HfZrNbTe6 (Cm)

The starting structure is that of HfTe2 (P-3m1), with 1/3 of the Hf replaced by Nb and 1/3 of the Hf replaced by Zr in one ordered arrangement.

How was it computed?
Structure relaxed by PBE+D3(BJ) in the program VASP. Relaxed separately: r2SCAN+rVV10 (VASP).

Computing times, on virtual CPUs of a shared server
Method | k-points | One run
PBE+D3(BJ) (VASP) | 8×5×8 | 2.2 min on 6 CPUs
r2SCAN+rVV10 (VASP) | 8×5×8 | 4.3 min on 16 CPUs
One run is the wall time to compute the 9-atom cell from scratch, at fixed geometry with those k-points, plus any analysis of its bands, orbitals and charges, which differs between methods.

The density of states is a broadened average over interpolated bands, and can be 20% or more from the value at the Fermi level itself.

What does the calculation predict?
Method | Formation energy (eV/atom) | Volume per atom (Å³) | Density of states at E_F (states/eV per atom)
PBE+D3(BJ) | −0.691 | 27.02 | 0.53
r2SCAN+rVV10 | −0.823 | 29.43 | 0.47

It has no band gap in PBE+D3(BJ), and the states at the Fermi level are mainly Nb d and Te p.

Where are the atoms?
{"space_group": "Cm (No. 8)", "abc_angstrom": [19.678, 3.779, 6.541], "angles": [90, 90.04, 90], "sites": [["Zr", "2a", 0.6704, 0, 0.0019], ["Nb", "2a", 0.332, 0, 0.0001], ["Te", "2a", 0.4416, 0, 0.7199], ["Te", "2a", 0.5548, 0, 0.2769], ["Te", "2a", 0.111, 0, 0.7217], ["Te", "2a", 0.2254, 0, 0.2862], ["Te", "2a", 0.7807, 0, 0.7209], ["Te", "2a", 0.8863, 0, 0.2742], ["Hf", "2a", 0.9978, 0, 0.9981]]}